Relaxed structures: ScIn3Ga2N6

One point defect at a time was put into ScIn3Ga2N6: N vacancy (site 3 of 6); Sc-on-Ga antisite (site 1 of 2). The perfect cell has 36 atoms. Its lattice was held, and the atoms relaxed.

ScIn3Ga2N6 (P3m1), relaxed in r2SCAN:
{"group": "P3m1", "cell": {"a": 3.415, "c": 16.614}, "sites": [["Ga", "1a", 0, 0, 0.1619], ["Ga", "1a", 0, 0, 0.834], ["In", "1b", "1/3", "2/3", 0.3273], ["In", "1b", "1/3", "2/3", 0.6715], ["In", "1b", "1/3", "2/3", 0.9994], ["N", "1a", 0, 0, 0.0458], ["N", "1a", 0, 0, 0.3756], ["N", "1a", 0, 0, 0.718], ["N", "1b", "1/3", "2/3", 0.1958], ["N", "1b", "1/3", "2/3", 0.5413], ["N", "1b", "1/3", "2/3", 0.868], ["Sc", "1a", 0, 0, 0.5015]]}

ScIn3Ga2N6 (P3m1), relaxed in PBEsol:
{"group": "P3m1", "cell": {"a": 3.406, "c": 16.58}, "sites": [["Ga", "1a", 0, 0, 0.166], ["Ga", "1a", 0, 0, 0.8376], ["In", "1b", "1/3", "2/3", 0.0008], ["In", "1b", "1/3", "2/3", 0.3292], ["In", "1b", "1/3", "2/3", 0.6724], ["N", "1a", 0, 0, 0.2825], ["N", "1a", 0, 0, 0.6239], ["N", "1a", 0, 0, 0.9541], ["N", "1b", "1/3", "2/3", 0.1321], ["N", "1b", "1/3", "2/3", 0.4593], ["N", "1b", "1/3", "2/3", 0.8038], ["Sc", "1a", 0, 0, 0.4985]]}

ScIn3Ga2N6 (P3m1), relaxed in r2SCAN+D3(BJ)-ATM:
{"group": "P3m1", "cell": {"a": 3.407, "c": 16.58}, "sites": [["Ga", "1a", 0, 0, 0.162], ["Ga", "1a", 0, 0, 0.8341], ["In", "1c", "2/3", "1/3", 0.3272], ["In", "1c", "2/3", "1/3", 0.6715], ["In", "1c", "2/3", "1/3", 0.9993], ["N", "1a", 0, 0, 0.0459], ["N", "1a", 0, 0, 0.3756], ["N", "1a", 0, 0, 0.718], ["N", "1c", "2/3", "1/3", 0.1958], ["N", "1c", "2/3", "1/3", 0.5413], ["N", "1c", "2/3", "1/3", 0.8679], ["Sc", "1a", 0, 0, 0.5015]]}

A neutral N vacancy (site 3 of 6) in ScIn3Ga2N6 (P3m1), 36-atom cell, spin-polarized, relaxed in r2SCAN:
{"group": "P31m", "cell": {"a": 5.915, "c": 16.614}, "sites": [["Ga", "1a", 0, 0, 0.1613], ["Ga", "1a", 0, 0, 0.8346], ["Ga", "2b", "1/3", "2/3", 0.1641], ["Ga", "2b", "1/3", "2/3", 0.8338], ["In", "3c", 0, 0.6654, 0], ["In", "3c", 0, 0.668, 0.6711], ["In", "3c", 0, 0.689, 0.3291], ["N", "1a", 0, 0, 0.0453], ["N", "1a", 0, 0, 0.7181], ["N", "2b", "1/3", "2/3", 0.0475], ["N", "2b", "1/3", "2/3", 0.3743], ["N", "2b", "1/3", "2/3", 0.7168], ["N", "3c", 0, 0.666, 0.8678], ["N", "3c", 0, 0.6683, 0.1972], ["N", "3c", 0, 0.6729, 0.5394], ["Sc", "1a", 0, 0, 0.4974], ["Sc", "2b", "1/3", "2/3", 0.5001]]}

A neutral N vacancy (site 3 of 6) in ScIn3Ga2N6 (P3m1), 36-atom cell, spin-polarized, relaxed in PBEsol:
{"group": "P31m", "cell": {"a": 5.9, "c": 16.58}, "sites": [["Ga", "1a", 0, 0, 0.1618], ["Ga", "1a", 0, 0, 0.8346], ["Ga", "2b", "1/3", "2/3", 0.1648], ["Ga", "2b", "1/3", "2/3", 0.8337], ["In", "3c", 0, 0.6653, 0.9999], ["In", "3c", 0, 0.6681, 0.6703], ["In", "3c", 0, 0.6897, 0.3296], ["N", "1a", 0, 0, 0.0454], ["N", "1a", 0, 0, 0.7177], ["N", "2b", "1/3", "2/3", 0.0477], ["N", "2b", "1/3", "2/3", 0.3748], ["N", "2b", "1/3", "2/3", 0.7164], ["N", "3c", 0, 0.666, 0.8678], ["N", "3c", 0, 0.6685, 0.1978], ["N", "3c", 0, 0.6732, 0.5387], ["Sc", "1a", 0, 0, 0.4969], ["Sc", "2b", "1/3", "2/3", 0.5002]]}

A neutral N vacancy (site 3 of 6) in ScIn3Ga2N6 (P3m1), 36-atom cell, spin-polarized, relaxed in r2SCAN+D3(BJ)-ATM:
{"group": "P31m", "cell": {"a": 5.901, "c": 16.58}, "sites": [["Ga", "1a", 0, 0, 0.1614], ["Ga", "1a", 0, 0, 0.8346], ["Ga", "2b", "1/3", "2/3", 0.1644], ["Ga", "2b", "1/3", "2/3", 0.8338], ["In", "3c", 0, 0.6653, 0.9999], ["In", "3c", 0, 0.6681, 0.671], ["In", "3c", 0, 0.6898, 0.3292], ["N", "1a", 0, 0, 0.0454], ["N", "1a", 0, 0, 0.7181], ["N", "2b", "1/3", "2/3", 0.0477], ["N", "2b", "1/3", "2/3", 0.3742], ["N", "2b", "1/3", "2/3", 0.7168], ["N", "3c", 0, 0.666, 0.8678], ["N", "3c", 0, 0.6684, 0.1974], ["N", "3c", 0, 0.6731, 0.5393], ["Sc", "1a", 0, 0, 0.4969], ["Sc", "2b", "1/3", "2/3", 0.5001]]}

A neutral Sc-on-Ga antisite (site 1 of 2) in ScIn3Ga2N6 (P3m1), 36-atom cell, relaxed in r2SCAN:
{"group": "P31m", "cell": {"a": 5.915, "c": 16.614}, "sites": [["Ga", "1a", 0, 0, 0.1609], ["Ga", "2b", "1/3", "2/3", 0.163], ["Ga", "2b", "1/3", "2/3", 0.8347], ["In", "3c", 0, 0.6618, 0.0002], ["In", "3c", 0, 0.6644, 0.6702], ["In", "3c", 0, 0.6678, 0.3272], ["N", "1a", 0, 0, 0.0438], ["N", "1a", 0, 0, 0.3762], ["N", "1a", 0, 0, 0.7149], ["N", "2b", "1/3", "2/3", 0.0476], ["N", "2b", "1/3", "2/3", 0.3746], ["N", "2b", "1/3", "2/3", 0.7177], ["N", "3c", 0, 0.6469, 0.8693], ["N", "3c", 0, 0.6654, 0.5402], ["N", "3c", 0, 0.6679, 0.1959], ["Sc", "1a", 0, 0, 0.5019], ["Sc", "1a", 0, 0, 0.8375], ["Sc", "2b", "1/3", "2/3", 0.5004]]}

A neutral Sc-on-Ga antisite (site 1 of 2) in ScIn3Ga2N6 (P3m1), 36-atom cell, relaxed in PBEsol:
{"group": "P31m", "cell": {"a": 5.9, "c": 16.58}, "sites": [["Ga", "1a", 0, 0, 0.1614], ["Ga", "2b", "1/3", "2/3", 0.1634], ["Ga", "2b", "1/3", "2/3", 0.8346], ["In", "3c", 0, 0.662, 0.9999], ["In", "3c", 0, 0.6647, 0.6697], ["In", "3c", 0, 0.6677, 0.3276], ["N", "1a", 0, 0, 0.0439], ["N", "1a", 0, 0, 0.3767], ["N", "1a", 0, 0, 0.715], ["N", "2b", "1/3", "2/3", 0.0475], ["N", "2b", "1/3", "2/3", 0.3752], ["N", "2b", "1/3", "2/3", 0.7173], ["N", "3c", 0, 0.6481, 0.869], ["N", "3c", 0, 0.6655, 0.5397], ["N", "3c", 0, 0.6678, 0.1963], ["Sc", "1a", 0, 0, 0.502], ["Sc", "1a", 0, 0, 0.8374], ["Sc", "2b", "1/3", "2/3", 0.5006]]}

A neutral Sc-on-Ga antisite (site 1 of 2) in ScIn3Ga2N6 (P3m1), 36-atom cell, relaxed in r2SCAN+D3(BJ)-ATM:
{"group": "P31m", "cell": {"a": 5.901, "c": 16.58}, "sites": [["Ga", "1a", 0, 0, 0.161], ["Ga", "2b", "1/3", "2/3", 0.1631], ["Ga", "2b", "1/3", "2/3", 0.8347], ["In", "3c", 0, 0.6618, 0.0001], ["In", "3c", 0, 0.6644, 0.6702], ["In", "3c", 0, 0.6678, 0.3271], ["N", "1a", 0, 0, 0.0438], ["N", "1a", 0, 0, 0.3762], ["N", "1a", 0, 0, 0.715], ["N", "2b", "1/3", "2/3", 0.0477], ["N", "2b", "1/3", "2/3", 0.3746], ["N", "2b", "1/3", "2/3", 0.7178], ["N", "3c", 0, 0.6468, 0.8693], ["N", "3c", 0, 0.6654, 0.5402], ["N", "3c", 0, 0.668, 0.1958], ["Sc", "1a", 0, 0, 0.5019], ["Sc", "1a", 0, 0, 0.8376], ["Sc", "2b", "1/3", "2/3", 0.5004]]}
